Relaxed structures: In3GaAs4

One point defect at a time was put into In3GaAs4: As-on-In antisite (site 1 of 3); In vacancy (site 3 of 3); As-on-In antisite (site 3 of 3). The perfect cell has 32 atoms. Its lattice was held, and the atoms relaxed.

In3GaAs4 (P1), relaxed in PBEsol:
32
Lattice="-7.0123 -6.339 -0.003 -5.7404 2.113 -7.2249 8.2842 -2.113 -7.2189" pbc="T T T"
In -3.848 -4.227 -13.133
As -1.245 -4.225 -12.746
In -0.646 -2.112 -11.28
As -5.072 -4.227 -10.832
As 1.941 -2.114 -10.829
In -4.434 -6.339 -9.438
In 2.578 -4.226 -9.435
In -4.434 -2.113 -9.438
As -1.852 -6.339 -8.909
As -8.864 -4.226 -8.912
As -1.852 -2.113 -8.909
Ga -1.284 -4.226 -7.67
Ga -8.297 -2.113 -7.673
Ga 5.728 -2.113 -7.667
Ga -1.284 0 -7.67
As 1.135 -4.227 -7.252
As -5.877 -2.114 -7.255
As 1.135 -0.001 -7.252
As 8.147 -2.114 -7.249
In -5.12 -4.227 -5.911
In 1.892 -2.114 -5.908
In -5.12 -0.001 -5.911
As -2.517 -4.225 -5.524
As 4.495 -2.112 -5.521
As -2.517 0.001 -5.524
In -1.918 -6.338 -4.058
In -8.93 -4.225 -4.061
In -1.918 -2.112 -4.058
As -6.344 -4.227 -3.61
As 0.669 -2.114 -3.607
In -5.706 -6.339 -2.216
As -3.124 -2.113 -1.687

A neutral As-on-In antisite (site 1 of 3) in In3GaAs4 (P1), 32-atom cell, relaxed in PBEsol:
32
Lattice="-7.0123 -6.339 -0.003 -5.7404 2.113 -7.2249 8.2842 -2.113 -7.2189" pbc="T T T"
In -3.86 -4.228 -13.144
As -1.26 -4.214 -12.74
In -0.659 -2.103 -11.274
As -5.069 -4.231 -10.833
As 1.927 -2.077 -10.804
In 2.606 -4.213 -9.473
In -4.422 -6.309 -9.402
In -4.433 -2.143 -9.41
As -1.835 -6.34 -8.898
As -8.865 -4.221 -8.926
As -1.847 -2.112 -8.896
Ga -1.261 -4.224 -7.671
Ga -8.323 -2.132 -7.665
Ga 5.738 -2.122 -7.673
Ga -1.32 0.014 -7.669
As 1.162 -4.224 -7.282
As 8.163 -2.125 -7.271
As -5.898 -2.159 -7.212
As 1.106 0.04 -7.216
As -5.133 -4.23 -5.907
In 1.897 -2.111 -5.902
In -5.131 -0.005 -5.888
As -2.489 -4.224 -5.529
As 4.504 -2.111 -5.53
As -2.526 -0.014 -5.516
In -1.91 -6.339 -4.068
In -8.97 -4.223 -4.079
In -1.898 -2.124 -4.058
As -6.359 -4.213 -3.672
As 0.682 -2.137 -3.592
In -5.701 -6.334 -2.255
As -3.102 -2.125 -1.69

A neutral In vacancy (site 3 of 3) in In3GaAs4 (P1), 32-atom cell, relaxed in PBEsol:
31
Lattice="-7.0123 -6.339 -0.003 -5.7404 2.113 -7.2249 8.2842 -2.113 -7.2189" pbc="T T T"
In -3.899 -4.23 -12.956
As -1.234 -4.207 -12.705
In -0.5 -2.09 -11.24
As -5.002 -4.616 -10.551
As 2.055 -1.707 -10.547
In 2.545 -4.11 -9.508
In -4.468 -2.224 -9.525
As -2.103 -6.346 -8.957
As -8.862 -4.226 -8.923
As -1.869 -2.119 -8.92
Ga -1.329 -4.278 -7.718
Ga -8.303 -2.116 -7.657
Ga 5.682 -2.049 -7.696
Ga -1.212 -0.004 -7.688
As 1.278 -0.015 -7.657
As 1.122 -4.283 -7.255
As -5.861 -2.087 -7.24
As 8.129 -2.086 -7.218
In -5.136 -4.333 -6.027
In 1.869 -2.039 -6.041
In -5.177 0.028 -5.779
As -2.517 -4.258 -5.527
As 4.482 -2.127 -5.518
As -2.511 0.019 -5.533
In -1.931 -2.113 -4.068
In -1.802 -6.361 -4.049
In -8.976 -4.223 -3.985
As -6.342 -4.209 -3.658
As 0.682 -2.126 -3.663
In -5.719 -6.334 -2.214
As -3.141 -2.105 -1.687

A neutral As-on-In antisite (site 3 of 3) in In3GaAs4 (P1), 32-atom cell, relaxed in PBEsol:
32
Lattice="-7.0123 -6.339 -0.003 -5.7404 2.113 -7.2249 8.2842 -2.113 -7.2189" pbc="T T T"
In -3.846 -4.252 -13.113
As -1.241 -4.218 -12.734
In -0.679 -2.089 -11.279
As -5.085 -4.286 -10.79
As 1.917 -2.06 -10.794
As -4.451 -6.345 -9.426
In 2.584 -4.215 -9.426
In -4.443 -2.129 -9.411
As -1.817 -6.338 -8.931
As -8.877 -4.219 -8.904
As -1.857 -2.124 -8.901
Ga -1.27 -4.241 -7.673
Ga -8.309 -2.104 -7.669
Ga 5.733 -2.109 -7.683
Ga -1.325 0 -7.68
As 8.149 -2.114 -7.257
As 1.109 0.013 -7.294
As 1.143 -4.245 -7.238
As -5.889 -2.085 -7.227
In -5.096 -4.218 -5.943
In 1.888 -2.106 -5.939
In -5.111 0.031 -5.885
As -2.495 -4.242 -5.528
As 4.491 -2.106 -5.543
As -2.508 -0.003 -5.51
In -8.899 -4.222 -4.075
In -1.904 -2.126 -4.064
In -1.941 -6.361 -4.049
As -6.313 -4.216 -3.633
As 0.685 -2.133 -3.619
In -5.715 -6.34 -2.231
As -3.114 -2.111 -1.696
